Computed properties of ZrMoH (Amm2)

ZrMoH was modelled from TiMoH (Cm; itself made from V2H by substitution) by replacing Ti by Zr.

Structure relaxed by PBEsol in the program VASP. Relaxed separately: the machine-learned potential PET-OMat-S and revPBE (ABINIT).

Computing times, on virtual CPUs of a shared server
Method | k-points | One run
PBEsol (VASP) | 15×15×8 | not given
revPBE (ABINIT) | 15×15×8 | 2.2 min on 6 CPUs
r2SCAN (Quantum ESPRESSO) | 15×15×8 | not given
PET-OMat-S | n/a | under 1 s on 1 CPU
One run is the wall time to compute the 3-atom cell from scratch, at fixed geometry with those k-points, plus any analysis of its bands, orbitals and charges, which differs between methods.

An atom moved by 0.8 Å as the cell relaxed, so its bonds may not be those that it was built with. The density of states is a broadened average over interpolated bands, and can be 20% or more from the value at the Fermi level itself. The Fermi velocity is from interpolated bands, which at times puts it 10 to 20% too low.

data_ZrMoH
_symmetry_space_group_name_H-M 'Amm2'
_symmetry_Int_Tables_number 38
_cell_length_a 4.451
_cell_length_b 3.446
_cell_length_c 5.074
_cell_angle_alpha 90
_cell_angle_beta 90
_cell_angle_gamma 90
loop_
_atom_site_label
_atom_site_fract_x
_atom_site_fract_y
_atom_site_fract_z
H1 0.5 0 0.9207
Zr1 0 0 0.7908
Mo1 0.5 0 0.2885

Property | PBEsol | PET-OMat-S | revPBE
Formation energy (eV/atom) | −0.151 | −0.075 | −0.045
Volume per atom (Å³) | 12.97 | 13.45 | 13.59
Bulk modulus (GPa) | n/a | 149 | n/a
Density of states at E_F (states/eV per atom) | 0.60 | n/a | 0.64
Mean Fermi velocity (10⁵ m/s) | 5.1 | n/a | 4.8

It has no band gap in PBEsol, and the states at the Fermi level are mainly Mo d and Zr d.

At 0 K, PET-OMat-S finds it unstable, with imaginary vibration in a supercell of 24 atoms (down to 56i cm⁻¹).